Relaxed structures: Ba2NiGe

Films of Ba2NiGe with (11-20) faces were cut to different thicknesses. Each has the bulk's composition, and bare surfaces. Indices refer to the conventional cell of the ordered crystal (R3m). The in-plane lattice was held at the bulk's, and all atoms relaxed.

The (11-20) surface of Ba2NiGe (R3m), 4.3 Å film, relaxed in r2SCAN:
8
Lattice="9.2965 0.039 0 -2.0471 7.215 0 0 0 15.1357" pbc="T T F"
Ba -0.895 3.674 6.348
Ba 2.968 4.91 6.313
Ge 1.824 1.581 6.366
Ni 0.387 6.642 7.029
Ni 1.411 3.035 8.106
Ba 0.129 0.066 8.788
Ba 3.991 1.303 8.823
Ge 0.801 5.189 8.769

The (11-20) surface of Ba2NiGe (R3m), 4.3 Å film, relaxed in PBEsol:
8
Lattice="9.0292 -0.0025 0 -2.02 7.1198 0 0 0 15.1357" pbc="T T F"
Ge 1.764 1.557 6.331
Ba 2.862 4.818 6.339
Ba -0.889 3.651 6.364
Ni 0.349 6.518 6.999
Ni 1.359 2.959 8.136
Ba 0.121 0.091 8.771
Ba 3.872 1.258 8.797
Ge 0.754 5.117 8.805

The (11-20) surface of Ba2NiGe (R3m), 6.4 Å film, relaxed in r2SCAN:
12
Lattice="9.2965 0.039 0 -2.0471 7.215 0 0 0 17.2714" pbc="T T F"
Ba -0.854 3.718 6.296
Ba 2.994 4.761 6.26
Ge 1.742 1.733 6.582
Ni 0.375 6.709 6.865
Ba 4.264 1.224 8.636
Ni 1.338 2.953 8.636
Ge 0.852 5.273 8.636
Ba 7.18 7.169 8.636
Ni 0.375 6.709 10.406
Ge 1.742 1.733 10.69
Ba -0.854 3.718 10.976
Ba 2.994 4.761 11.011

The (11-20) surface of Ba2NiGe (R3m), 6.4 Å film, relaxed in PBEsol:
12
Lattice="9.0292 -0.0025 0 -2.02 7.1198 0 0 0 17.2714" pbc="T T F"
Ba -0.857 3.661 6.317
Ba 2.88 4.71 6.276
Ge 1.695 1.705 6.519
Ni 0.337 6.589 6.842
Ba 4.106 1.196 8.636
Ni 1.31 2.873 8.636
Ge 0.793 5.179 8.636
Ba 6.971 7.058 8.636
Ni 0.337 6.589 10.43
Ge 1.695 1.705 10.753
Ba -0.857 3.661 10.954
Ba 2.88 4.71 10.995

The (11-20) surface of Ba2NiGe (R3m), 8.5 Å film, relaxed in r2SCAN:
16
Lattice="9.2965 0.039 0 -2.0471 7.215 0 0 0 19.4072" pbc="T T F"
Ba -0.865 3.786 6.313
Ba 2.959 4.792 6.318
Ge 1.736 1.731 6.55
Ni 0.357 6.71 6.867
Ba 4.256 1.193 8.59
Ni 1.414 2.933 8.558
Ba 7.22 7.181 8.632
Ge 0.787 5.327 8.708
Ge 1.811 1.719 10.699
Ba 8.244 3.574 10.776
Ba 3.232 4.8 10.817
Ni 0.39 6.541 10.849
Ni 1.381 3.102 12.54
Ge 0.712 5.339 12.857
Ba 0.159 0.179 13.094
Ba 3.983 1.185 13.089

The (11-20) surface of Ba2NiGe (R3m), 8.5 Å film, relaxed in PBEsol:
16
Lattice="9.0292 -0.0025 0 -2.02 7.1198 0 0 0 19.4072" pbc="T T F"
Ba -0.871 3.724 6.355
Ba 2.857 4.737 6.357
Ge 1.685 1.707 6.525
Ni 0.321 6.594 6.854
Ba 4.124 1.158 8.591
Ni 1.366 2.882 8.569
Ba 6.985 7.048 8.624
Ge 0.736 5.239 8.722
Ge 1.746 1.679 10.686
Ba 7.995 3.488 10.783
Ba 3.114 4.718 10.816
Ni 0.356 6.442 10.838
Ni 1.331 3.034 12.553
Ge 0.675 5.266 12.882
Ba 0.139 0.164 13.052
Ba 3.867 1.177 13.05
